Relaxed structures: LuNiPb

In LuNiPb, a fraction x of the Ni atoms was replaced by Pd. Every composition used one cell of 9 atoms with 3 of these sites, and the atoms and the lattice relaxed.

LuNiPb (P-62m), relaxed in r2SCAN:
{"group": "P-62m", "cell": {"a": 7.378, "c": 3.781}, "sites": [["Lu", "3f", 0, 0.5992, 0], ["Ni", "1a", 0, 0, 0], ["Ni", "2d", "1/3", "2/3", 0.5], ["Pb", "3g", 0, 0.2665, 0.5]]}

LuNiPb (P-62m), relaxed in PBEsol:
{"group": "P-62m", "cell": {"a": 7.33, "c": 3.748}, "sites": [["Lu", "3f", 0, 0.5978, 0], ["Ni", "1a", 0, 0, 0], ["Ni", "2d", "1/3", "2/3", 0.5], ["Pb", "3g", 0, 0.2655, 0.5]]}

LuNiPb (P-62m), relaxed in HSE06:
{"group": "P-62m", "cell": {"a": 7.399, "c": 3.788}, "sites": [["Lu", "3f", 0, 0.5967, 0], ["Ni", "1a", 0, 0, 0], ["Ni", "2d", "1/3", "2/3", 0.5], ["Pb", "3g", 0, 0.264, 0.5]]}

Lu3Ni2PdPb3 (P-62m), relaxed in PBEsol:
{"group": "P-62m", "cell": {"a": 7.374, "c": 3.853}, "sites": [["Lu", "3f", 0, 0.597, 0], ["Ni", "2d", "1/3", "2/3", 0.5], ["Pb", "3g", 0, 0.2752, 0.5], ["Pd", "1a", 0, 0, 0]]}

Lu3Ni2PdPb3 (P-62m), relaxed in HSE06:
{"group": "P-62m", "cell": {"a": 7.445, "c": 3.896}, "sites": [["Lu", "3f", 0, 0.597, 0], ["Ni", "2d", "1/3", "2/3", 0.5], ["Pb", "3g", 0, 0.2742, 0.5], ["Pd", "1a", 0, 0, 0]]}

Lu3NiPd2Pb3 (P-6), relaxed in PBEsol (doubtful: the k-mesh, or the interpolation on it, may be too coarse):
{"group": "P-6", "cell": {"a": 7.499, "c": 3.831}, "sites": [["Lu", "3j", 0.0659, 0.7392, 0], ["Ni", "1b", 0, 0, 0.5], ["Pb", "3k", 0.3919, 0.0658, 0.5], ["Pd", "1d", "1/3", "2/3", 0.5], ["Pd", "1e", "2/3", "1/3", 0]]}

Lu3NiPd2Pb3 (P-6), relaxed in HSE06 (doubtful: the k-mesh, or the interpolation on it, may be too coarse):
{"group": "P-6", "cell": {"a": 7.563, "c": 3.883}, "sites": [["Lu", "3j", 0.0659, 0.739, 0], ["Ni", "1b", 0, 0, 0.5], ["Pb", "3k", 0.3929, 0.0669, 0.5], ["Pd", "1d", "1/3", "2/3", 0.5], ["Pd", "1e", "2/3", "1/3", 0]]}

LuPdPb (P-62m), relaxed in PBEsol (doubtful: the k-mesh, or the interpolation on it, may be too coarse):
{"group": "P-62m", "cell": {"a": 7.681, "c": 3.741}, "sites": [["Lu", "3f", 0, 0.6023, 0], ["Pb", "3g", 0, 0.2701, 0.5], ["Pd", "1a", 0, 0, 0], ["Pd", "2d", "1/3", "2/3", 0.5]]}

LuPdPb (P-62m), relaxed in HSE06 (doubtful: the k-mesh, or the interpolation on it, may be too coarse):
{"group": "P-62m", "cell": {"a": 7.677, "c": 3.873}, "sites": [["Lu", "3f", 0, 0.5998, 0], ["Pb", "3g", 0, 0.2663, 0.5], ["Pd", "1a", 0, 0, 0], ["Pd", "2d", "1/3", "2/3", 0.5]]}
